Computed properties of CaIn3Zn (I4mm)

This crystal was derived from CaMg3Zn (I4mm) by replacing Mg by In.

Structure relaxed by r2SCAN in our DFT code. Relaxed separately: PBEsol (our DFT code).

Computing times, on virtual CPUs of a shared AMD EPYC server
Method | k-points | One run
r2SCAN (our DFT code) | 8×8×8 | 37 s on 1 CPU
PBEsol (our DFT code) | 8×8×8 | 30 s on 1 CPU
LAK (VASP) | 8×8×8 | not given
HSE06 (our DFT code) | 7×7×7 | 70 s on 4 CPUs
One run is the wall time to compute the 5-atom cell from scratch, at fixed geometry with those k-points, plus any analysis of its bands, orbitals and charges, which differs between methods.

The plasma energy is the unscreened one, from the bands' slopes on the Fermi surface, which was sampled on a fine grid of its own, and not on the k-mesh. It is not the plasmon's energy, which is shifted by transitions between bands. Among metals that have been measured, Drude fits to optical data mostly come within 10% of such values for simple and noble metals. They are up to about 40% lower for transition metals and their compounds, and lower still for strongly correlated ones. The mean over directions is a root mean square, and can be far from the value in any one direction: here the values in the basal plane and along c differ by a factor of up to 2.1. The resistivity is only the part that phonons cause in a perfect, ordered crystal, by the Boltzmann equation with harmonic phonons and no thermal expansion. In tests, half of 74 compounds measured 1.1 to 2 times r2SCAN's value, or 1.2 to 2.1 times PBEsol's, in part from their defects. A quarter measured more, carbides often several times as much, and a few about a third less than was computed. The mean over directions is the inverse of the mean conductivity, and is near a polycrystal's value.

{"space_group": "I4mm (No. 107)", "abc_angstrom": [4.522, 4.522, 12.115], "angles": [90, 90, 90], "sites": [["In", "2a", 0, 0, 0.6211], ["In", "4b", 0, 0.5, 0.2794], ["Ca", "2a", 0, 0, 0.0112], ["Zn", "2a", 0, 0, 0.409]]}

At 0 K, r2SCAN finds no imaginary vibration in a supercell of 135 atoms, though the machine-learned potential SevenNet-0 finds a vibration that is very soft or unstable.

Formation energy (eV/atom): r2SCAN gives −0.341, PBEsol gives −0.267
Volume per atom (Å³): r2SCAN gives 24.77, PBEsol gives 24.21
Resistivity from phonons at 300 K (mean over directions), in μΩ cm: r2SCAN gives 12.8, PBEsol gives 13.1
Drude plasma energy (mean over directions), in eV: r2SCAN gives 4.89, PBEsol gives 4.84

It has no band gap in r2SCAN. It has none in HSE06 either. BEEF-vdW in the program VASP disagrees on the volume per atom, giving 26.69 Å³.